Crystal record: YNbSe4 (P-4m2)

The starting structure is that of ZrO2 (P4_2/nmc), with O replaced by Se and Zr replaced by equal parts of Y and Nb in one ordered arrangement.

VASP relaxed the cell in PBEsol, with PBE PAW potentials (Se, Y_sv, Nb_sv), a 450 eV cutoff, Gaussian smearing of 0.1 eV.

Computing times, on virtual CPUs of a shared server
Method | k-points | One run
PBEsol (VASP) | 9×9×6 | 2.3 min on 1 CPU
revTPSS (VASP) | 9×9×6 | 5.5 min on 1 CPU
One run is the wall time to compute the 6-atom cell from scratch, at fixed geometry with those k-points, plus any analysis of its bands, orbitals and charges, which differs between methods.

A machine-learned potential finds that this structure, once disturbed, distorts and gains at least 144 meV per atom. The density of states is a broadened average over interpolated bands, and can be 20% or more from the value at the Fermi level itself. The orbitals' densities at the program's own Fermi level add up to more than the PBEsol density of states. Two such values in three are over 10% too low, and some by half.

The crystal is tetragonal (P-4m2). Its primitive cell in JSON:
{"lattice_angstrom": [[4.5631, 0.0, 0.0], [0.0, 4.5631, 0.0], [0.0, 0.0, 6.8044]], "species": ["Se", "Se", "Se", "Se", "Y", "Nb"], "fractional": [[0.0, 0.5, 0.268], [0.0, 0.5, 0.8187], [0.5, 0.0, 0.732], [0.5, 0.0, 0.1813], [0.5, 0.5, 0.5], [0.0, 0.0, 0.0]]}

Property | PBEsol
Formation energy (eV/atom) | −0.918
Volume per atom (Å³) | 23.61
Density of states at E_F (states/eV per atom) | 0.25

It has no band gap in PBEsol, and the states at the Fermi level are mainly Nb d and Se p.

The machine-learned potential MACE-MPA-0 relaxes the crystal into a higher symmetry, or very nearly so.